Tetragonal Mn3Fe4Pd3Ni4 from first principles

The starting structure is that of NiFe (P4/mmm), with 3/7 of the Fe replaced by Mn and 3/7 of the Ni replaced by Pd in one ordered arrangement.

Method
The geometry is from PBEsol (our DFT code, 420 eV cutoff) under symmetry constraints. Values from the machine-learned potential PET-OMat-S and r2SCAN (our DFT code) follow a separate relaxation.

Computing times, on virtual CPUs of a shared Intel Xeon server
Method | k-points | One run
PBEsol (our DFT code) | 11×11×1 | 81 s on 4 CPUs
r2SCAN (our DFT code) | 11×11×1 | 2.6 min on 2 CPUs
PET-OMat-S | n/a | under 1 s on 1 CPU
PBEsol+DMFT (w2dynamics) | 14×14×2 | not given
One run is the wall time to compute the 14-atom cell from scratch, at fixed geometry with those k-points, plus any analysis of its bands, orbitals and charges, which differs between methods. DMFT's k-points and times are for primitive cells, which can have fewer atoms, and one run covers its bands and all the iterations of its loop.

The formation energy's elemental references include antiferromagnetic fcc Mn. The density of states is a broadened average over interpolated bands, and can be 20% or more from the value at the Fermi level itself. The spins were started parallel, and another order may lie lower.

Structure
data_Mn3Fe4Pd3Ni4
_symmetry_space_group_name_H-M 'P4mm'
_symmetry_Int_Tables_number 99
_cell_length_a 2.649
_cell_length_b 2.649
_cell_length_c 24.477
_cell_angle_alpha 90
_cell_angle_beta 90
_cell_angle_gamma 90
loop_
_atom_site_label
_atom_site_fract_x
_atom_site_fract_y
_atom_site_fract_z
Mn1 0 0 0.145
Mn2 0 0 0.3017
Mn3 0 0 0.7022
Fe1 0 0 0.9905
Fe2 0 0 0.4353
Fe3 0 0 0.5683
Fe4 0 0 0.8572
Ni1 0.5 0.5 0.3694
Ni2 0.5 0.5 0.5018
Ni3 0.5 0.5 0.6341
Ni4 0.5 0.5 0.9236
Pd1 0.5 0.5 0.0666
Pd2 0.5 0.5 0.2234
Pd3 0.5 0.5 0.781

Stability
At 0 K, PBEsol finds no imaginary vibration at the zone centre. In PBEsol it is unstable against its elements.

Properties
Method | Formation energy (eV/atom) | Bulk modulus (GPa) | Density of states within 0.4 eV of E_F (states/eV per atom) | Shear modulus (GPa)
PBEsol | 0.023 | 178 | 0.94 | 77
PET-OMat-S | −0.052 | 167 | n/a | 75
r2SCAN | −0.169 | 156 | 0.69 | 58

Local-orbital PBEsol in the program CP2K has no result, as it didn't converge within the allowed steps. The hybrid HSE06 in our DFT code has no result, as it relaxes the crystal to another structure.